Relaxed structures: Ca4Bi2O

Films of Ca4Bi2O with (100) faces were cut to different thicknesses. Each has the bulk's composition, and bare surfaces. Indices refer to the conventional cell of the ordered crystal (I4/mmm). The in-plane lattice was held at the bulk's, and all atoms relaxed.

The (100) surface of Ca4Bi2O (I4/mmm), 4.7 Å film, relaxed in r2SCAN (VASP):
14
Lattice="16.5177 0 0 0 4.7446 0 0 0 15.3519" pbc="T T F"
Ca 8.259 0 5.982
Bi 5.859 2.372 6.266
Bi 10.659 2.372 6.266
Ca 0 0 6.976
O 0 2.372 6.99
Ca 2.648 2.372 7.085
Ca 13.87 2.372 7.085
Ca 5.611 0 8.267
Ca 10.906 0 8.267
O 8.259 0 8.362
Ca 8.259 2.372 8.376
Bi 2.4 0 9.086
Bi 14.118 0 9.086
Ca 0 2.372 9.37

The (100) surface of Ca4Bi2O (I4/mmm), 7.1 Å film, relaxed in r2SCAN (VASP):
21
Lattice="16.5177 0 0 0 4.7446 0 0 0 17.7039" pbc="T T F"
Ca 8.259 0 6.31
Ca 0 0 6.386
Bi 5.943 2.372 6.398
Bi 10.574 2.372 6.398
O 0 2.372 6.548
Ca 2.894 2.372 6.758
Ca 13.624 2.372 6.758
Bi 2.286 0 8.852
Ca 5.741 0 8.852
O 8.259 0 8.852
Ca 10.777 0 8.852
Bi 14.231 0 8.852
Ca 0 2.372 8.852
Ca 8.259 2.372 8.852
Ca 2.894 2.372 10.945
Ca 13.624 2.372 10.945
O 0 2.372 11.156
Ca 0 0 11.318
Bi 5.943 2.372 11.306
Bi 10.574 2.372 11.306
Ca 8.259 0 11.394

The (100) surface of Ca4Bi2O (I4/mmm), 7.1 Å film, relaxed in PBEsol (VASP):
21
Lattice="16.3569 0 0 0 4.6998 0 0 0 17.7039" pbc="T T F"
Ca 0 0 6.384
Ca 8.178 0 6.359
Bi 5.872 2.35 6.42
Bi 10.485 2.35 6.42
O 0 2.35 6.558
Ca 2.816 2.35 6.755
Ca 13.541 2.35 6.755
Bi 2.264 0 8.852
Ca 5.661 0 8.852
O 8.178 0 8.852
Ca 10.696 0 8.852
Bi 14.093 0 8.852
Ca 0 2.35 8.852
Ca 8.178 2.35 8.852
Ca 2.816 2.35 10.948
Ca 13.541 2.35 10.948
O 0 2.35 11.146
Ca 0 0 11.319
Ca 8.178 0 11.345
Bi 5.872 2.35 11.284
Bi 10.485 2.35 11.284

The (100) surface of Ca4Bi2O (I4/mmm), 9.4 Å film, relaxed in r2SCAN (VASP):
28
Lattice="16.5177 0 0 0 4.7446 0 0 0 20.0558" pbc="T T F"
Ca 8.259 0 6.143
Bi 5.916 2.372 6.382
Bi 10.602 2.372 6.382
Ca 0 0 6.614
O 0 2.372 6.653
Ca 2.855 2.372 6.92
Ca 13.663 2.372 6.92
Ca 5.665 0 8.603
Ca 10.853 0 8.603
Ca 8.259 2.372 8.584
O 8.259 0 8.707
Bi 2.312 0 8.918
Bi 14.206 0 8.918
Ca 0 2.372 9.011
Ca 8.259 0 11.045
Bi 5.947 2.372 11.138
Bi 10.571 2.372 11.138
O 0 2.372 11.349
Ca 0 0 11.472
Ca 2.594 2.372 11.453
Ca 13.923 2.372 11.453
Ca 5.404 0 13.136
Ca 11.114 0 13.136
O 8.259 0 13.403
Ca 8.259 2.372 13.442
Bi 2.343 0 13.674
Bi 14.175 0 13.674
Ca 0 2.372 13.913

The (100) surface of Ca4Bi2O (I4/mmm), 11.8 Å film, relaxed in r2SCAN (VASP):
35
Lattice="16.5177 0 0 0 4.7446 0 0 0 22.4077" pbc="T T F"
Ca 8.259 0 6.206
Bi 5.952 2.372 6.387
Bi 10.566 2.372 6.387
Ca 0 0 6.454
O 0 2.372 6.556
Ca 2.938 2.372 6.824
Ca 13.58 2.372 6.824
Ca 5.736 0 8.738
Ca 10.781 0 8.738
Ca 8.259 2.372 8.711
Bi 2.319 0 8.847
O 8.259 0 8.767
Bi 14.199 0 8.847
Ca 0 2.372 8.854
Ca 0 0 11.204
Ca 8.259 0 11.204
O 0 2.372 11.204
Ca 2.822 2.372 11.204
Bi 5.969 2.372 11.204
Bi 10.549 2.372 11.204
Ca 13.695 2.372 11.204
Bi 2.319 0 13.561
O 8.259 0 13.641
Bi 14.199 0 13.561
Ca 0 2.372 13.553
Ca 5.736 0 13.67
Ca 10.781 0 13.67
Ca 8.259 2.372 13.697
Ca 2.938 2.372 15.584
Ca 13.58 2.372 15.584
O 0 2.372 15.852
Ca 0 0 15.954
Bi 5.952 2.372 16.02
Bi 10.566 2.372 16.02
Ca 8.259 0 16.202

The (100) surface of Ca4Bi2O (I4/mmm), 11.8 Å film, relaxed in PBEsol (VASP):
35
Lattice="16.3569 0 0 0 4.6998 0 0 0 22.4077" pbc="T T F"
Ca 8.178 0 6.287
Bi 5.882 2.35 6.431
Bi 10.475 2.35 6.431
Ca 0 0 6.477
O 0 2.35 6.592
Ca 2.866 2.35 6.841
Ca 13.491 2.35 6.841
Ca 8.178 2.35 8.744
Ca 5.663 0 8.776
O 8.178 0 8.783
Ca 10.694 0 8.776
Bi 2.302 0 8.876
Bi 14.055 0 8.876
Ca 0 2.35 8.873
Ca 0 0 11.204
Ca 8.178 0 11.204
O 0 2.35 11.204
Ca 2.763 2.35 11.204
Bi 5.9 2.35 11.204
Bi 10.456 2.35 11.204
Ca 13.594 2.35 11.204
Bi 2.302 0 13.532
Bi 14.055 0 13.532
Ca 0 2.35 13.535
Ca 5.663 0 13.632
O 8.178 0 13.624
Ca 10.694 0 13.632
Ca 8.178 2.35 13.664
Ca 2.866 2.35 15.567
Ca 13.491 2.35 15.567
O 0 2.35 15.816
Ca 0 0 15.931
Bi 5.882 2.35 15.977
Bi 10.475 2.35 15.977
Ca 8.178 0 16.12
